Relaxed structures: InAl5N6

The amount of C in InAl5N6 was varied, by putting it in place of one N atom (site 4 of 6) in cells of 36 and 12 atoms. In each cell the atoms and the lattice relaxed.

C substituting for N (site 4 of 6) in InAl5N6 (P3m1), 5.56% C, spin-polarized, relaxed in LDA (VASP):
{"group": "P31m", "cell": {"a": 5.454, "c": 15.482}, "sites": [["Al", "1a", 0, 0, 0.319], ["Al", "1a", 0, 0, 0.6849], ["Al", "1a", 0, 0, 0.9995], ["Al", "2b", "1/3", "2/3", 0.0004], ["Al", "2b", "1/3", "2/3", 0.3176], ["Al", "2b", "1/3", "2/3", 0.6808], ["Al", "3c", 0, 0.3328, 0.1591], ["Al", "3c", 0, 0.335, 0.8411], ["C", "1a", 0, 0, 0.5597], ["In", "3c", 0, 0.332, 0.4947], ["N", "1a", 0, 0, 0.197], ["N", "1a", 0, 0, 0.8776], ["N", "2b", "1/3", "2/3", 0.196], ["N", "2b", "1/3", "2/3", 0.5582], ["N", "2b", "1/3", "2/3", 0.8789], ["N", "3c", 0, 0.3327, 0.0374], ["N", "3c", 0, 0.3356, 0.3545], ["N", "3c", 0, 0.3365, 0.7194]]}

C substituting for N (site 4 of 6) in InAl5N6 (P3m1), 16.7% C, spin-polarized, relaxed in LDA (VASP):
12
Lattice="1.5683 -2.7164 0 1.5683 2.7164 0 0 0 15.7205" pbc="T T T"
Al 1.568 -0.905 0.011
N 0 0 0.595
Al 0 0 2.478
N 1.568 -0.905 3.061
Al 1.568 -0.905 4.946
N 0 0 5.515
In 0 0 7.684
C 1.568 -0.905 8.8
Al 1.568 -0.905 10.793
N 0 0 11.381
Al 0 0 13.263
N 1.568 -0.905 13.849
